Relaxed structures: In3Al3P5As

In In3Al3P5As, one In atom in 12 (site 3 of 3) was replaced by Sn or Pb. All runs used one cell of 48 atoms, in which the atoms and the lattice relaxed.

Sn substituting for In (site 3 of 3) in In3Al3P5As (P3m1), 1 in 12, relaxed in PBEsol (VASP):
{"group": "P3m1", "cell": {"a": 8.04, "c": 19.974}, "sites": [["Al", "1a", 0, 0, 0.8253], ["Al", "1c", "2/3", "1/3", 0.343], ["Al", "1c", "2/3", "1/3", 0.6711], ["Al", "3d", 0.0002, 0.5001, 0.8256], ["Al", "3d", 0.1665, 0.333, 0.6707], ["Al", "3d", 0.1666, 0.3333, 0.343], ["As", "1c", "2/3", "1/3", 0.2201], ["As", "3d", 0.1708, 0.3416, 0.2189], ["In", "1a", 0, 0, 0.5049], ["In", "1c", "2/3", "1/3", 0.9878], ["In", "3d", 0.1666, 0.3332, 0.9896], ["In", "3d", 0.5001, 0.0003, 0.505], ["In", "3d", 0.5034, 0.0067, 0.162], ["P", "1a", 0, 0, 0.0397], ["P", "1a", 0, 0, 0.3763], ["P", "1a", 0, 0, 0.7065], ["P", "1c", "2/3", "1/3", 0.5524], ["P", "1c", "2/3", "1/3", 0.8607], ["P", "3d", 0.0004, 0.5002, 0.7066], ["P", "3d", 0.1662, 0.3325, 0.8618], ["P", "3d", 0.1666, 0.3332, 0.552], ["P", "3d", 0.5001, 0.0003, 0.3766], ["P", "3d", 0.5006, 0.0013, 0.0361], ["Sn", "1a", 0, 0, 0.1683]]}

Pb substituting for In (site 3 of 3) in In3Al3P5As (P3m1), 1 in 12, spin-polarized, relaxed in PBEsol (VASP):
{"group": "P3m1", "cell": {"a": 8.047, "c": 20.024}, "sites": [["Al", "1a", 0, 0, 0.8263], ["Al", "1c", "2/3", "1/3", 0.3429], ["Al", "1c", "2/3", "1/3", 0.6708], ["Al", "3d", 0.1663, 0.3327, 0.6705], ["Al", "3d", 0.1682, 0.3364, 0.3436], ["Al", "3d", 0.5, 0.0001, 0.8248], ["As", "1c", "2/3", "1/3", 0.2191], ["As", "3d", 0.1754, 0.3508, 0.2215], ["In", "1a", 0, 0, 0.5042], ["In", "1c", "2/3", "1/3", 0.9893], ["In", "3d", 0.1674, 0.3348, 0.9879], ["In", "3d", 0.5004, 0.0008, 0.5058], ["In", "3d", 0.5018, 0.0036, 0.1629], ["P", "1a", 0, 0, 0.0312], ["P", "1a", 0, 0, 0.3762], ["P", "1a", 0, 0, 0.707], ["P", "1c", "2/3", "1/3", 0.5528], ["P", "1c", "2/3", "1/3", 0.8615], ["P", "3d", 0.0005, 0.5002, 0.0365], ["P", "3d", 0.1663, 0.3327, 0.5521], ["P", "3d", 0.1674, 0.3349, 0.8606], ["P", "3d", 0.5, 0, 0.7061], ["P", "3d", 0.5007, 0.0014, 0.3782], ["Pb", "1a", 0, 0, 0.1668]]}
